Crystal record: Ba4Pd4Li3AuZn4 (R3m)

Ba4Pd4Li3AuZn4 was derived from BaPdAgZn (R3m) by replacing 75% of the Ag by Li in an ordered pattern, then replacing Ag by Au.

How was it computed?
We optimised the atoms and lattice with plane-wave r2SCAN, keeping the symmetry. For comparison we relaxed it with the hybrid HSE06 and PBEsol.

Computing times, on virtual CPUs of a shared AMD EPYC server
Method | k-points | One run
r2SCAN | 5×5×5 | 3.7 min on 1 CPU
PBEsol | 5×5×5 | 1.7 min on 1 CPU
r2SCAN+SOC | 5×5×5 | 2.4 min on 4 CPUs
HSE06 | 5×5×5 | 2.1 min on 12 CPUs
One run is the wall time to compute the 16-atom cell from scratch, at fixed geometry with those k-points, plus any analysis of its bands, orbitals and charges, which differs between methods.

HSE06 tends to make a metal's bands too wide and its moments too large, so a GGA is often nearer to measurement. The density of states is a broadened average over interpolated bands, and can be 20% or more from the value at the Fermi level itself.

Where are the atoms?
data_Ba4Pd4Li3AuZn4
_symmetry_space_group_name_H-M 'R3m'
_symmetry_Int_Tables_number 160
_cell_length_a 9.007
_cell_length_b 9.007
_cell_length_c 16.734
_cell_angle_alpha 90
_cell_angle_beta 90
_cell_angle_gamma 120
loop_
_atom_site_label
_atom_site_fract_x
_atom_site_fract_y
_atom_site_fract_z
Zn1 0.5002 0.0004 0.0095
Zn2 0 0 0.0159
Pd1 0 0 0.6879
Pd2 0.1637 0.3275 0.0296
Li1 0.5012 0.0024 0.3152
Au1 0 0 0.3016
Ba1 0.3241 0.162 0.1665
Ba2 0 0 0.4947

What does the calculation predict?
Formation energy (eV/atom): r2SCAN gives −0.470, HSE06 gives −0.512, PBEsol gives −0.423
Volume per atom (Å³): r2SCAN gives 24.49, HSE06 gives 25.05, PBEsol gives 23.54
Bulk modulus (GPa): r2SCAN gives 43, PBEsol gives 44
Density of states within 0.4 eV of E_F (states/eV per atom): r2SCAN gives 0.48, HSE06 gives 0.43, PBEsol gives 0.50
Shear modulus (GPa): r2SCAN gives 16, PBEsol gives 17
Debye temperature from elasticity (K): r2SCAN gives 183, PBEsol gives 187

It has no band gap in r2SCAN. It has none in HSE06 either.

What is known of its stability?
At 0 K, PBEsol finds no imaginary vibration at the zone centre.